Relaxed structures from a DFT study of interstitial Ru in La2O3 (P-3m1)

They can include metastable forms and reference structures, such as a clean host or a free molecule. Learned potentials proposed many of the starting structures, and made any amorphous part.

A periodic cell (La24O36Ru, charge +3, net moment 1 μB), relaxed in HSE06:
61
Lattice="7.8705 0 -6.1266 -3.9353 6.8161 -6.1266 3.9353 6.8161 6.1266" pbc="T T T"
O 2.035 5.665 -8.344
O 6.203 5.857 -8.325
O 3.967 9.055 -8.327
La 4.062 4.59 -7.748
La 1.919 7.959 -7.739
La 5.796 8.019 -7.387
O -0.002 6.824 -6.401
O 5.896 3.482 -6.203
O 5.963 10.201 -6.202
O 1.908 3.449 -6.092
O 3.931 6.827 -6.145
O -3.878 6.856 -6.092
O 1.968 10.163 -6.092
O 7.869 6.82 -5.892
La -2.074 5.625 -4.906
La 2.073 5.629 -4.906
La -0.002 9.215 -4.907
La 3.942 2.288 -4.66
La 5.907 12.491 -4.659
La 5.949 5.687 -4.556
La 7.847 9.054 -4.557
La 7.969 2.187 -4.547
La 3.807 9.056 -4.546
O 5.92 1.157 -4.019
O 3.901 4.591 -3.968
O 0.002 4.9 -3.966
O -1.668 7.782 -3.964
O 1.664 7.788 -3.964
O 5.835 7.981 -3.95
O 3.938 11.344 -4.018
O 7.922 11.374 -3.967
O 7.883 4.479 -3.95
Ru -0.001 6.823 -3.08
O 0.017 2.328 -2.201
O 3.919 2.35 -2.218
O 5.882 5.673 -2.15
O 1.668 5.862 -2.198
O -0.003 8.748 -2.196
O 3.883 9.087 -2.2
O 7.866 9.119 -2.151
O 1.912 12.456 -2.217
O 9.86 5.677 -2.15
La 1.99 1.104 -1.612
La 3.837 4.642 -1.622
La -0.031 11.236 -1.621
La 3.957 11.408 -1.612
La 7.861 4.543 -1.507
La 5.899 7.97 -1.506
La 9.849 7.957 -1.508
La -0.002 4.429 -1.26
La 2.074 8.02 -1.26
O 3.879 6.784 -0.076
O 1.964 3.408 -0.018
O 7.869 6.822 -0.027
O 1.973 10.231 -0.018
La 5.89 5.687 1.467
La 1.942 5.725 1.572
La 3.964 9.224 1.581
O 5.879 7.966 2.108
O 3.916 4.5 2.159
O 2.021 8.005 2.175

A periodic cell (La24O36Ru, charge +2), relaxed in HSE06:
61
Lattice="7.8705 0 -6.1266 -3.9353 6.8161 -6.1266 3.9353 6.8161 6.1266" pbc="T T T"
O 2.033 5.665 -8.355
O 6.139 5.821 -8.338
O 3.962 9.057 -8.322
La 4.052 4.592 -7.736
La 1.922 7.954 -7.735
La 5.822 8.002 -7.442
O -0.007 6.819 -6.446
O 5.903 3.471 -6.191
O 3.928 6.825 -6.15
O 5.961 10.204 -6.201
O 1.915 3.443 -6.1
O -3.884 6.865 -6.096
O 1.975 10.173 -6.09
O 7.869 6.815 -5.849
La -2.047 5.643 -4.852
La 2.044 5.643 -4.852
La -0.004 9.186 -4.854
La 3.942 2.295 -4.661
La 5.912 12.488 -4.662
La 7.966 2.198 -4.558
La 5.95 5.686 -4.557
La 3.812 9.05 -4.556
La 7.847 9.052 -4.558
O 5.916 1.152 -4.018
O 3.905 4.587 -3.971
O 0.001 4.824 -3.957
O -1.732 7.82 -3.956
O 1.726 7.825 -3.958
O 3.938 11.347 -4.02
O 7.916 11.372 -3.971
O 7.884 4.484 -3.932
O 5.836 7.978 -3.94
Ru -0.001 6.824 -3.084
O 0.017 2.323 -2.2
O 3.919 2.348 -2.222
O 1.732 5.827 -2.213
O -0.003 8.82 -2.208
O 3.887 9.088 -2.195
O 1.914 12.458 -2.231
O 5.886 5.676 -2.145
O 9.858 5.679 -2.146
O 7.869 9.114 -2.148
La 1.991 1.102 -1.612
La 3.836 4.636 -1.611
La -0.022 11.238 -1.611
La 3.953 11.41 -1.608
La 7.864 4.535 -1.504
La 5.892 7.973 -1.505
La 9.856 7.96 -1.507
La 0 4.461 -1.315
La 2.045 8.004 -1.312
O 3.886 6.785 -0.074
O 1.962 3.423 -0.011
O 7.874 6.823 -0.02
O 1.966 10.233 -0.023
La 5.886 5.683 1.464
La 1.941 5.721 1.569
La 3.956 9.218 1.568
O 5.885 7.967 2.104
O 3.918 4.505 2.155
O 2.018 8.005 2.183

A periodic cell (La24O36Ru, charge +1, net moment 1 μB), relaxed in HSE06:
61
Lattice="7.8705 0 -6.1266 -3.9353 6.8161 -6.1266 3.9353 6.8161 6.1266" pbc="T T T"
O 3.963 6.853 -12.206
O 1.989 5.692 -8.354
O 5.871 5.649 -8.255
O 3.957 9.058 -8.328
La 3.939 4.539 -7.694
La 1.927 7.968 -7.715
La 5.818 7.928 -7.509
O 0.015 6.867 -6.419
O 5.922 10.178 -6.203
O 5.935 3.38 -6.132
O 1.947 3.468 -6.09
O 3.934 6.823 -6.147
O 7.853 6.778 -5.875
La 2.051 5.717 -4.786
La 0.045 9.147 -4.8
La 3.946 2.302 -4.65
La -2.096 5.62 -4.749
La 5.889 12.511 -4.656
La 7.941 2.215 -4.582
La 5.941 5.677 -4.578
La 7.868 9.024 -4.589
La 3.929 9.108 -4.599
O 5.91 1.152 -3.994
O 3.911 4.587 -3.966
O 1.997 7.996 -4.039
O 7.83 11.323 -3.99
O 3.917 11.398 -4.001
O 7.887 4.489 -3.935
O -0.027 4.79 -3.939
O -1.779 7.814 -3.927
O 5.879 7.953 -3.94
Ru 0 6.823 -3.084
O 0.018 2.326 -2.204
O 3.917 2.341 -2.232
O 5.894 5.676 -2.173
O 9.857 5.673 -2.154
O 1.778 5.832 -2.241
O 0.026 8.855 -2.228
O 3.974 9.139 -2.177
O 7.887 9.064 -2.165
O 1.897 12.476 -2.207
La 1.993 1.123 -1.583
La 3.862 4.615 -1.586
La -0.032 11.239 -1.594
La 3.935 11.439 -1.577
La 7.858 4.527 -1.517
La 5.914 7.95 -1.51
La 9.868 7.956 -1.516
La -0.046 4.498 -1.368
La 2.095 8.026 -1.418
O 3.906 6.792 -0.086
O 1.966 3.414 -0.019
O 5.87 3.45 -0.035
O 7.87 6.821 -0.021
O 1.966 10.23 -0.02
La 1.941 5.707 1.545
La 5.871 5.689 1.475
La 3.967 9.221 1.553
O 5.884 7.972 2.114
O 3.915 4.503 2.163
O 2.036 7.986 2.165

A periodic cell (La24O36Ru), relaxed in HSE06:
61
Lattice="7.8705 0 -6.1266 -3.9353 6.8161 -6.1266 3.9353 6.8161 6.1266" pbc="T T T"
O 3.906 9.097 -8.276
O 5.861 5.552 -8.214
O 1.933 5.655 -8.227
La 2.048 7.892 -7.663
La 3.906 4.473 -7.621
La 5.839 7.869 -7.629
O 3.91 6.828 -6.187
O 5.855 3.279 -6.073
O 7.896 6.712 -6.071
O 5.885 10.299 -6.121
O -0.048 6.785 -5.832
La 0.061 9.519 -5.29
La 5.946 5.679 -4.68
La 3.967 2.262 -4.594
La 7.846 2.263 -4.603
La -1.98 5.588 -4.586
La 1.933 5.672 -4.638
La 3.951 9.112 -4.62
La 7.878 9.071 -4.649
La 5.914 12.463 -4.612
O 0.016 4.417 -3.978
O 3.963 4.536 -4
O 7.859 4.519 -3.957
O 2.012 7.98 -3.994
O 5.903 7.96 -4.035
O 5.885 1.099 -3.896
O -2.159 7.816 -3.879
O 7.826 11.315 -3.926
O 3.953 11.366 -3.904
Ru -0.068 7.705 -3.772
O 5.951 5.731 -2.274
O -0.001 2.235 -2.168
O 2.02 5.662 -2.209
O 9.842 5.673 -2.212
O 7.881 9.045 -2.216
O 3.946 9.089 -2.19
O -0.048 8.992 -2.069
O 1.981 12.493 -2.129
O 3.959 2.301 -1.941
La 3.999 4.696 -1.654
La 0.033 4.553 -1.569
La -0.023 11.318 -1.561
La 1.897 1.106 -1.504
La 7.885 4.548 -1.527
La 1.966 7.945 -1.543
La 9.844 7.932 -1.521
La 5.916 7.968 -1.546
La 3.911 11.298 -1.499
O 4.021 6.82 -0.08
O 1.834 3.458 0.017
O 6.066 3.615 -0.006
O 7.867 6.831 0.033
O 11.749 6.781 -0.047
O 5.925 10.133 -0.022
O 1.949 10.196 -0.037
La 1.915 5.69 1.502
La 5.974 5.728 1.529
La 3.958 9.03 1.502
O 3.962 4.613 2.132
O 1.977 7.946 2.132
O 5.946 7.971 2.241

A periodic cell (La24O36Ru, charge +4, net moment 2 μB), relaxed in HSE06:
61
Lattice="7.8705 0 -6.1266 -3.9353 6.8161 -6.1266 3.9353 6.8161 6.1266" pbc="T T T"
Ru 3.936 6.817 -9.193
O 2.333 5.862 -8.272
O 3.954 8.674 -8.253
O 5.4 5.963 -8.221
La 3.89 4.38 -7.216
La 1.896 7.988 -7.229
La 6.045 8.07 -7.246
O 1.903 3.495 -6.171
O 7.811 6.745 -6.21
O 2.039 10.21 -6.185
O 5.905 3.411 -6.129
O 0.003 6.816 -6.128
O 5.901 10.224 -6.128
O 3.88 6.821 -5.751
La 7.917 2.441 -5.036
La -1.892 5.647 -5.027
La 5.762 12.38 -5.013
La 4.062 2.143 -4.503
La 1.99 5.681 -4.489
La 5.867 5.722 -4.52
La -0.156 9.042 -4.495
La 3.901 9.039 -4.499
La 7.92 9.273 -4.476
O 6.404 0.856 -4.04
O 7.858 4.469 -3.981
O -2.329 7.773 -3.988
O 4.007 11.377 -3.968
O 7.853 11.777 -4.009
O 3.939 4.432 -3.949
O -0.122 4.64 -3.931
O 1.869 7.984 -3.913
O 5.985 8.012 -3.945
O 4.06 2.18 -2.196
O -0.003 2.385 -2.183
O 9.759 5.623 -2.183
O -0.071 9.074 -2.162
O 2.067 12.469 -2.219
O 1.946 5.65 -2.114
O 5.923 5.661 -2.136
O 3.938 9.109 -2.125
O 7.885 9.168 -2.146
La 7.821 4.365 -1.653
La 1.946 1.139 -1.64
La -0.122 4.673 -1.624
La 9.876 7.913 -1.611
La 0.037 11.413 -1.63
La 4.094 11.409 -1.635
La 3.933 4.497 -1.487
La 5.911 7.937 -1.482
La 1.964 7.969 -1.469
O 2.029 3.329 0.039
O 3.936 6.821 0.002
O 7.929 6.889 0.079
O 1.899 10.242 0.052
La 1.96 5.699 1.479
La 5.909 5.669 1.464
La 3.94 9.136 1.483
O 3.934 4.526 2.12
O 1.947 7.975 2.132
O 5.928 7.988 2.111
O 3.992 6.815 5.745

A periodic cell (La24O36Ru, charge +6, net moment 2 μB), relaxed in DD-RSH-CAM:
61
Lattice="7.8705 0 -6.1266 -3.9353 6.8161 -6.1266 3.9353 6.8161 6.1266" pbc="T T T"
O 4.043 9.042 -8.28
O 1.921 5.719 -8.07
La 3.973 4.456 -7.673
La 2.071 8.003 -7.668
La 5.873 7.983 -7.347
O 5.906 3.641 -6.291
O 6.093 10.14 -6.29
O 4.135 6.684 -6.202
O 2.13 3.377 -6.13
O 7.76 13.55 -6.132
O 7.882 6.828 -5.983
O 0.032 6.836 -5.488
La -2.262 5.532 -5.013
La 2.277 5.513 -5
La 0.027 9.452 -5.005
La 3.933 2.215 -4.55
La 7.983 2.228 -4.5
La 5.978 5.678 -4.523
La 3.849 9.053 -4.5
La 7.841 9.057 -4.528
La 5.86 12.562 -4.549
O 0.003 4.788 -4.287
O -1.752 7.851 -4.301
O 1.786 7.858 -4.252
O 5.968 1.192 -3.902
O 3.948 4.525 -3.852
O 7.913 4.466 -3.943
O 5.822 7.985 -3.949
O 3.953 11.315 -3.898
O 7.856 11.393 -3.863
Ru 0.009 6.832 -3.635
O 1.363 6.045 -2.581
O -1.345 6.05 -2.584
O -0.005 8.397 -2.581
O 0.016 2.397 -2.153
O 3.859 9.061 -2.151
O 5.979 5.711 -2.139
O 9.804 5.743 -2.144
O 7.864 9.043 -2.145
O 3.959 2.226 -1.927
O 2.028 12.555 -1.924
La 1.903 1.215 -1.537
La 7.902 4.542 -1.495
La 4.026 4.636 -1.541
La 5.896 7.962 -1.496
La 9.855 7.989 -1.494
La 3.937 11.285 -1.536
La -0.094 11.406 -1.548
La 2.019 7.997 -1.25
La 0.015 4.515 -1.232
O 3.76 6.725 -0.168
O 2.007 3.669 -0.076
O 1.75 10.137 -0.08
O 5.895 3.571 0.001
O 7.881 6.836 0.215
La 5.989 5.722 1.58
La 1.96 5.76 1.597
La 3.945 9.215 1.625
O 2.043 8.04 2.187
O 5.857 7.996 2.227
O 3.979 4.58 2.266

A periodic cell (La24O36Ru, charge +5, net moment 3 μB), relaxed in DD-RSH-CAM:
61
Lattice="7.8705 0 -6.1266 -3.9353 6.8161 -6.1266 3.9353 6.8161 6.1266" pbc="T T T"
O 2.085 5.62 -8.333
O 4.07 9.003 -8.295
O 6.422 6 -8.194
La 4.147 4.609 -7.827
La 1.931 7.948 -7.809
La 5.771 8.047 -7.099
O 0.004 6.823 -6.625
O 5.81 3.531 -6.212
O 6.043 10.258 -6.213
O 3.92 6.828 -6.147
O 2.053 10.122 -6.089
O 7.875 6.818 -5.662
La -2.109 5.617 -5.189
La 2.094 5.6 -5.174
La 0.011 9.25 -5.183
La 3.952 2.307 -4.671
La 5.92 12.475 -4.673
La 8.034 2.117 -4.462
La 5.945 5.691 -4.486
La 3.715 9.038 -4.465
La 7.859 9.054 -4.488
O -0.014 5.159 -4.088
O -1.439 7.659 -4.093
O 1.442 7.652 -4.085
O 5.935 1.163 -4.025
O 7.872 4.41 -3.969
O 3.806 4.644 -3.991
O 5.78 8.024 -3.981
O 3.934 11.33 -4.024
O 8.018 11.432 -3.996
Ru -0.007 6.823 -3.078
O 0.012 2.437 -2.173
O 3.933 2.415 -2.197
O 3.792 9.027 -2.173
O 1.85 12.434 -2.194
O 5.873 5.67 -2.146
O 9.869 5.671 -2.146
O 1.434 5.981 -2.074
O 0 8.486 -2.069
O 7.867 9.131 -2.148
La 1.994 1.116 -1.682
La 3.783 4.707 -1.698
La -0.061 11.152 -1.703
La 3.95 11.404 -1.681
La 7.855 4.522 -1.497
La 5.886 7.988 -1.499
La 9.87 7.959 -1.497
La -0.012 4.392 -0.986
La 2.108 8.025 -0.991
O 3.882 6.692 -0.083
O 0.05 0.137 0.038
O 1.961 3.403 -0.016
O 7.869 6.826 -0.018
O 1.972 10.225 -0.014
O 5.762 10.215 0.039
La 5.871 5.687 1.456
La 1.938 5.718 1.639
La 3.992 9.309 1.659
O 3.92 4.391 2.13
O 5.871 7.976 2.103
O 2.085 8.028 2.161

A periodic cell (La24O36Ru, charge +4), relaxed in DD-RSH-CAM:
61
Lattice="7.8705 0 -6.1266 -3.9353 6.8161 -6.1266 3.9353 6.8161 6.1266" pbc="T T T"
O 3.993 9.059 -8.311
O 1.922 5.719 -8.166
La 3.99 4.517 -7.691
La 2.034 8.007 -7.703
La 5.873 7.985 -7.47
O 5.879 3.587 -6.269
O 6.059 10.168 -6.265
O 4.06 6.732 -6.188
O 2.015 3.383 -6.125
O 7.87 6.82 -5.969
O 0 6.824 -5.575
La -2.178 5.584 -4.91
La 2.16 5.555 -4.908
La 0.014 9.329 -4.907
La 3.923 2.229 -4.589
La 5.953 5.672 -4.556
La 7.83 9.056 -4.557
La 5.866 12.538 -4.589
La 7.969 2.235 -4.543
La 3.848 9.032 -4.545
O -0.009 4.771 -4.133
O 1.779 7.843 -4.131
O -1.774 7.854 -4.131
O 5.948 1.181 -3.954
O 3.946 11.308 -3.951
O 3.94 4.508 -3.887
O 7.895 4.481 -3.941
O 5.828 7.97 -3.94
O 7.831 11.382 -3.887
Ru 0 6.823 -3.552
O -1.53 5.943 -2.462
O 1.526 5.939 -2.463
O 0.002 8.586 -2.462
O 0 2.347 -2.185
O 3.875 9.062 -2.185
O 5.928 5.684 -2.146
O 9.824 5.711 -2.146
O 7.854 9.073 -2.147
O 3.929 2.224 -2.041
O 2.018 12.527 -2.039
La 1.892 1.179 -1.572
La 3.934 4.614 -1.564
La -0.059 11.338 -1.562
La 3.942 11.283 -1.571
La 7.879 4.544 -1.511
La 5.891 7.953 -1.51
La 9.837 7.971 -1.512
La -0.004 4.512 -1.346
La 2.003 7.972 -1.345
O 1.982 3.571 -0.059
O 3.798 6.717 -0.141
O 1.825 10.166 -0.06
O 5.903 3.473 0
O 11.753 6.793 -0.003
O 7.869 6.822 0.119
La 5.951 5.701 1.537
La 1.953 5.739 1.572
La 3.923 9.2 1.582
O 3.969 4.578 2.242
O 2.013 8.016 2.186
O 5.847 7.977 2.176

A periodic cell (La24O36Ru, charge +3, net moment 1 μB), relaxed in DD-RSH-CAM:
61
Lattice="7.8705 0 -6.1266 -3.9353 6.8161 -6.1266 3.9353 6.8161 6.1266" pbc="T T T"
O 2.038 5.667 -8.347
O 6.214 5.867 -8.316
O 3.973 9.058 -8.332
La 4.06 4.588 -7.753
La 1.921 7.964 -7.748
La 5.796 8.025 -7.388
O -0.001 6.824 -6.431
O 5.891 3.483 -6.204
O 5.967 10.206 -6.202
O 1.904 3.441 -6.092
O 3.931 6.826 -6.145
O -3.881 6.864 -6.091
O 1.975 10.162 -6.091
O 7.869 6.821 -5.862
La -2.078 5.629 -4.904
La 2.071 5.62 -4.905
La 0.004 9.216 -4.905
La 3.938 2.288 -4.648
La 5.908 12.496 -4.647
La 7.967 2.189 -4.54
La 5.949 5.684 -4.548
La 3.808 9.055 -4.541
La 7.844 9.056 -4.547
O 5.918 1.161 -4.021
O 3.896 4.589 -3.961
O -0.001 4.915 -3.973
O -1.655 7.777 -3.971
O 1.653 7.777 -3.972
O 3.942 11.343 -4.021
O 7.922 11.381 -3.961
O 7.886 4.48 -3.946
O 5.833 7.979 -3.948
Ru -0.001 6.823 -3.081
O 0.011 2.332 -2.206
O 3.916 2.351 -2.221
O 1.654 5.868 -2.19
O -0.002 8.733 -2.188
O 3.883 9.079 -2.207
O 1.915 12.451 -2.221
O 5.885 5.668 -2.148
O 9.86 5.681 -2.148
O 7.863 9.118 -2.148
La 1.986 1.1 -1.621
La 3.839 4.642 -1.626
La -0.032 11.24 -1.627
La 3.962 11.404 -1.621
La 7.867 4.544 -1.519
La 5.899 7.963 -1.521
La 9.844 7.959 -1.519
La -0.006 4.428 -1.261
La 2.077 8.017 -1.262
O 3.88 6.78 -0.077
O 1.964 3.409 -0.019
O 7.869 6.822 -0.025
O 1.971 10.232 -0.019
La 5.892 5.684 1.479
La 1.946 5.728 1.579
La 3.963 9.224 1.585
O 5.878 7.964 2.104
O 3.92 4.496 2.165
O 2.02 8.008 2.179

A periodic cell (La24O36Ru, charge +2), relaxed in DD-RSH-CAM:
61
Lattice="7.8705 0 -6.1266 -3.9353 6.8161 -6.1266 3.9353 6.8161 6.1266" pbc="T T T"
O 2.032 5.666 -8.357
O 6.145 5.823 -8.333
O 3.963 9.056 -8.325
La 4.051 4.592 -7.739
La 1.919 7.953 -7.738
La 5.82 8.002 -7.45
O -0.007 6.82 -6.446
O 5.906 3.474 -6.194
O 3.928 6.825 -6.15
O 5.962 10.201 -6.203
O 1.913 3.447 -6.097
O -3.88 6.864 -6.093
O 1.972 10.17 -6.087
O 7.869 6.815 -5.849
La -2.048 5.642 -4.844
La 2.047 5.643 -4.844
La -0.005 9.188 -4.845
La 3.943 2.295 -4.656
La 5.912 12.487 -4.657
La 7.965 2.199 -4.555
La 5.952 5.687 -4.554
La 3.813 9.051 -4.553
La 7.847 9.05 -4.555
O 5.916 1.151 -4.015
O 3.905 4.589 -3.968
O 0.001 4.83 -3.962
O -1.727 7.817 -3.96
O 1.721 7.823 -3.963
O 3.937 11.347 -4.017
O 7.918 11.371 -3.968
O 7.884 4.486 -3.93
O 5.838 7.977 -3.938
Ru -0.001 6.825 -3.084
O 0.018 2.324 -2.203
O 3.919 2.346 -2.224
O 1.727 5.83 -2.208
O -0.004 8.814 -2.203
O 3.886 9.088 -2.198
O 7.87 9.113 -2.151
O 1.915 12.459 -2.233
O 5.886 5.677 -2.148
O 9.857 5.679 -2.149
La 1.993 1.1 -1.614
La 3.837 4.635 -1.615
La -0.022 11.239 -1.614
La 3.953 11.412 -1.611
La 7.863 4.535 -1.509
La 5.893 7.974 -1.51
La 9.856 7.959 -1.512
La 0.001 4.459 -1.323
La 2.046 8.006 -1.32
O 3.883 6.786 -0.077
O 1.962 3.423 -0.011
O 7.874 6.823 -0.02
O 1.966 10.233 -0.023
La 5.885 5.684 1.469
La 1.939 5.723 1.571
La 3.956 9.217 1.571
O 5.886 7.967 2.107
O 3.917 4.504 2.158
O 2.017 8.004 2.185

A periodic cell (La24O36Ru, charge +1, net moment 1 μB), relaxed in DD-RSH-CAM:
61
Lattice="7.8705 0 -6.1266 -3.9353 6.8161 -6.1266 3.9353 6.8161 6.1266" pbc="T T T"
O 3.965 6.853 -12.203
O 1.988 5.692 -8.356
O 5.872 5.65 -8.255
O 3.955 9.057 -8.332
La 3.939 4.54 -7.7
La 1.925 7.966 -7.719
La 5.816 7.929 -7.519
O 0.017 6.869 -6.418
O 5.921 10.174 -6.205
O 5.938 3.381 -6.133
O 1.948 3.472 -6.088
O 3.934 6.823 -6.147
O 7.85 6.776 -5.876
La 2.053 5.717 -4.776
La 0.044 9.148 -4.79
La -2.098 5.618 -4.74
La 5.888 12.51 -4.651
La 7.938 2.216 -4.58
La 3.947 2.303 -4.645
La 5.943 5.678 -4.575
La 7.867 9.023 -4.586
La 3.929 9.107 -4.594
O 5.909 1.15 -3.992
O 3.913 4.587 -3.962
O 1.997 7.996 -4.039
O 7.83 11.323 -3.988
O 3.917 11.397 -3.999
O 7.887 4.49 -3.932
O -0.028 4.79 -3.941
O -1.78 7.812 -3.929
O 5.88 7.953 -3.938
Ru 0 6.823 -3.084
O 0.019 2.326 -2.206
O 3.917 2.339 -2.234
O 5.895 5.678 -2.175
O 9.856 5.673 -2.156
O 1.779 5.834 -2.238
O 0.027 8.855 -2.226
O 3.974 9.139 -2.178
O 7.887 9.065 -2.167
O 1.9 12.477 -2.209
La 1.995 1.122 -1.587
La 3.865 4.613 -1.588
La -0.031 11.241 -1.597
La 3.936 11.44 -1.58
La 7.857 4.526 -1.521
La 5.915 7.951 -1.515
La 9.868 7.955 -1.521
La -0.045 4.497 -1.378
La 2.097 8.027 -1.426
O 3.904 6.792 -0.089
O 1.966 3.414 -0.019
O 5.867 3.449 -0.033
O 7.869 6.821 -0.021
O 1.966 10.23 -0.02
La 1.939 5.708 1.548
La 5.872 5.689 1.48
La 3.967 9.219 1.557
O 5.885 7.972 2.117
O 3.914 4.503 2.165
O 2.033 7.986 2.167

A periodic cell (La24O36Ru), relaxed in DD-RSH-CAM:
61
Lattice="7.8705 0 -6.1266 -3.9353 6.8161 -6.1266 3.9353 6.8161 6.1266" pbc="T T T"
O 3.906 9.094 -8.276
O 5.865 5.548 -8.214
O 1.936 5.653 -8.233
La 2.049 7.887 -7.67
La 3.908 4.472 -7.627
La 5.842 7.864 -7.636
O 3.908 6.829 -6.189
O 5.852 3.274 -6.071
O 7.897 6.706 -6.065
O 5.883 10.302 -6.12
O -0.046 6.786 -5.829
La 0.058 9.536 -5.303
La 5.945 5.68 -4.674
La 3.968 2.265 -4.592
La 7.847 2.26 -4.594
La -1.974 5.59 -4.579
La 1.929 5.677 -4.633
La 3.951 9.108 -4.616
La 7.88 9.073 -4.643
La 5.917 12.461 -4.61
O 0.018 4.417 -3.972
O 3.962 4.537 -3.999
O 7.857 4.517 -3.952
O 2.012 7.975 -3.991
O 5.905 7.961 -4.031
O 5.884 1.099 -3.895
O -2.16 7.808 -3.874
O 7.83 11.316 -3.926
O 3.953 11.366 -3.907
Ru -0.068 7.72 -3.776
O 5.949 5.731 -2.274
O 0 2.232 -2.17
O 2.016 5.664 -2.211
O 9.838 5.671 -2.211
O 7.88 9.045 -2.217
O 3.945 9.09 -2.194
O -0.047 8.989 -2.059
O 1.981 12.491 -2.137
O 3.961 2.304 -1.936
La 3.996 4.703 -1.664
La 0.036 4.549 -1.57
La -0.023 11.316 -1.567
La 1.897 1.101 -1.512
La 7.882 4.544 -1.528
La 1.965 7.946 -1.55
La 9.844 7.931 -1.524
La 5.914 7.97 -1.55
La 3.911 11.298 -1.509
O 4.023 6.82 -0.083
O 1.835 3.454 0.021
O 6.063 3.614 -0.002
O 7.864 6.832 0.034
O 11.75 6.782 -0.048
O 5.925 10.134 -0.024
O 1.952 10.197 -0.036
La 1.91 5.695 1.511
La 5.975 5.731 1.532
La 3.958 9.032 1.506
O 3.96 4.614 2.128
O 1.977 7.948 2.136
O 5.947 7.972 2.241

A periodic cell (La24O36Ru, charge +4, net moment 2 μB), relaxed in DD-RSH-CAM:
61
Lattice="7.8705 0 -6.1266 -3.9353 6.8161 -6.1266 3.9353 6.8161 6.1266" pbc="T T T"
Ru 3.936 6.817 -9.192
O 2.356 5.875 -8.255
O 5.378 5.974 -8.207
O 3.955 8.647 -8.235
La 3.889 4.382 -7.202
La 1.896 7.988 -7.221
La 6.044 8.066 -7.233
O 1.894 3.503 -6.172
O 7.806 6.729 -6.213
O 2.051 10.213 -6.187
O 5.906 3.411 -6.129
O 0.002 6.816 -6.128
O 5.902 10.225 -6.128
O 3.881 6.821 -5.714
La 7.919 2.438 -5.049
La -1.892 5.646 -5.036
La 5.761 12.385 -5.025
La 4.061 2.145 -4.497
La 1.991 5.682 -4.479
La 5.871 5.722 -4.509
La -0.159 9.042 -4.49
La 3.9 9.038 -4.489
La 7.916 9.278 -4.467
O 6.426 0.845 -4.053
O 7.863 4.458 -3.977
O -2.353 7.759 -4.004
O 4.014 11.385 -3.964
O 7.852 11.804 -4.026
O 3.941 4.431 -3.946
O -0.129 4.639 -3.928
O 1.866 7.988 -3.908
O 5.987 8.013 -3.942
O 4.066 2.181 -2.2
O -0.004 2.386 -2.186
O 9.757 5.622 -2.187
O -0.079 9.066 -2.167
O 7.88 9.18 -2.151
O 2.07 12.465 -2.223
O 1.946 5.65 -2.113
O 5.929 5.659 -2.135
O 3.938 9.11 -2.124
La 7.826 4.359 -1.661
La 1.945 1.138 -1.649
La -0.12 4.672 -1.633
La 9.872 7.913 -1.623
La 0.039 11.414 -1.641
La 4.095 11.41 -1.64
La 3.932 4.5 -1.492
La 5.912 7.937 -1.489
La 1.964 7.97 -1.476
O 2.039 3.319 0.041
O 3.937 6.821 0
O 7.934 6.905 0.082
O 1.886 10.239 0.055
La 1.963 5.7 1.486
La 5.907 5.669 1.472
La 3.939 9.135 1.489
O 3.934 4.525 2.12
O 1.941 7.976 2.131
O 5.928 7.989 2.11
O 3.99 6.815 5.709

A periodic cell (La24O36Ru, charge +6, atomic moments summing to 1.8 μB), relaxed in r2SCAN:
61
Lattice="7.8705 0 -6.1266 -3.9353 6.8161 -6.1266 3.9353 6.8161 6.1266" pbc="T T T"
O 4.046 9.05 -8.275
O 1.938 5.716 -8.065
La 4.01 4.484 -7.678
La 2.073 8.014 -7.649
La 5.879 7.996 -7.346
O 5.906 3.59 -6.251
O 4.148 6.698 -6.2
O 6.055 10.166 -6.248
O 2.126 3.354 -6.128
O 7.881 6.829 -5.996
O 0.027 6.837 -5.559
La -2.262 5.539 -5.034
La 2.272 5.51 -5.019
La 0.031 9.448 -5.026
La 3.945 2.215 -4.557
La 5.854 12.553 -4.558
La 7.966 2.235 -4.52
La 5.976 5.674 -4.52
La 3.863 9.063 -4.52
La 7.836 9.059 -4.525
O -0.001 4.764 -4.311
O -1.773 7.87 -4.318
O 1.811 7.864 -4.279
O 5.965 1.186 -3.895
O 3.945 4.522 -3.859
O 7.915 4.474 -3.937
O 5.825 7.979 -3.943
O 3.949 11.323 -3.893
O 7.854 11.398 -3.873
Ru 0.01 6.832 -3.651
O -1.388 6.033 -2.573
O 1.402 6.016 -2.571
O 0.003 8.445 -2.57
O 0.007 2.398 -2.15
O 5.956 5.704 -2.128
O 9.822 5.727 -2.133
O 3.864 9.052 -2.148
O 7.867 9.066 -2.135
O 3.952 2.239 -1.925
O 2.021 12.541 -1.921
La -0.085 11.363 -1.552
La 1.89 1.211 -1.52
La 7.895 4.552 -1.474
La 3.982 4.651 -1.545
La 5.907 7.962 -1.475
La 9.849 7.98 -1.474
La 3.947 11.276 -1.518
La 0.001 4.517 -1.23
La 2.025 7.985 -1.246
O 1.989 3.67 -0.074
O 3.803 6.75 -0.125
O 1.759 10.12 -0.079
O 5.916 3.576 -0.001
O 11.68 6.752 -0.005
O 7.882 6.836 0.186
La 5.982 5.732 1.57
La 1.964 5.761 1.6
La 3.946 9.197 1.604
O 2.034 8.037 2.192
O 5.862 7.995 2.23
O 3.984 4.578 2.257
